Relaxed structures: SnWO5

The amount of H in SnWO5 was varied, by putting it in place of one O atom (site 1 of 5) in cells of 28 and 14 atoms. In each cell the atoms and the lattice relaxed.

H substituting for O (site 1 of 5) in SnWO5 (Pmma), 5% H, relaxed in rev-vdW-DF2 (VASP):
28
Lattice="3.6623 -3.8932 0 3.6623 3.8932 0 3.6623 0 14.9207" pbc="T T T"
O 3.662 -2.919 0.759
O 3.662 0.973 0.759
Sn 3.662 -0.973 1.34
Sn 3.662 2.92 1.344
O 1.831 -0.973 2.157
O 5.493 -0.973 2.157
O 3.662 -0.973 4.265
O 7.325 -0.973 4.293
W 3.662 -0.973 5.968
W 7.325 -0.973 5.995
O 5.488 -0.973 6.44
O 5.498 2.92 6.44
O 3.662 0.967 6.466
O 7.325 0.98 6.466
O 5.493 -2.92 8.518
H 3.662 -0.973 8.523
O 5.493 0.973 8.518
O 7.325 -0.973 8.64
W 7.325 0.919 8.928
W 3.662 1.027 8.928
O 3.662 0.776 10.617
O 7.325 1.17 10.617
O 5.493 0.973 12.72
O 9.156 0.973 12.72
Sn 7.325 -2.923 13.538
Sn 7.325 0.977 13.538
O 7.325 -0.973 14.113
O 7.325 2.92 14.121

H substituting for O (site 1 of 5) in SnWO5 (Pmma), 10% H, relaxed in rev-vdW-DF2 (VASP) (doubtful):
14
Lattice="-3.6442 0 0 0 -3.8697 0 0 0 15.1499" pbc="T T T"
O 0 -2.902 0.76
Sn 0 -0.967 1.356
O -1.822 -0.967 2.189
O 0 -0.967 4.339
W 0 -0.967 6.042
O 0 -2.902 6.543
O -1.822 -0.967 6.544
O -1.822 -2.902 8.619
H 0 -0.967 8.79
W 0 -2.902 9.061
O 0 -2.902 10.765
O -1.822 -2.902 12.928
Sn 0 -2.902 13.757
O 0 -0.967 14.355
